Relaxed structures: Pt4SiGe3

In Pt4SiGe3, every Pt atom was replaced by Ni, Zr or Pd. Each began in the structure of Pt4SiGe3, and the atoms and the lattice relaxed within its symmetry.

Pd4SiGe3 (Pm), relaxed in PBEsol (VASP):
{"group": "Pm", "cell": {"a": 5.734, "b": 3.489, "c": 6.201, "beta": 90.05}, "sites": [["Ge", "1a", 0.1828, 0, 0.4253], ["Ge", "1a", 0.6815, 0, 0.0779], ["Ge", "1b", 0.3152, 0.5, 0.922], ["Pd", "1a", 0.5143, 0, 0.6855], ["Pd", "1a", 0.9981, 0, 0.8035], ["Pd", "1b", 0.5, 0.5, 0.3169], ["Pd", "1b", 0.9926, 0.5, 0.1928], ["Si", "1b", 0.8155, 0.5, 0.576]]}

Ni4SiGe3 (Pm), held on the lattice of Pt4SiGe3, relaxed in PBEsol (VASP):
{"group": "Pm", "cell": {"a": 5.709, "b": 3.67, "c": 6.058, "beta": 90.16}, "sites": [["Ge", "1a", 0.2008, 0, 0.4162], ["Ge", "1a", 0.6992, 0, 0.09], ["Ge", "1b", 0.2955, 0.5, 0.9096], ["Ni", "1a", 0.5128, 0, 0.691], ["Ni", "1a", 0.9815, 0, 0.7881], ["Ni", "1b", 0.512, 0.5, 0.3119], ["Ni", "1b", 0.9986, 0.5, 0.2074], ["Si", "1b", 0.7997, 0.5, 0.5859]]}
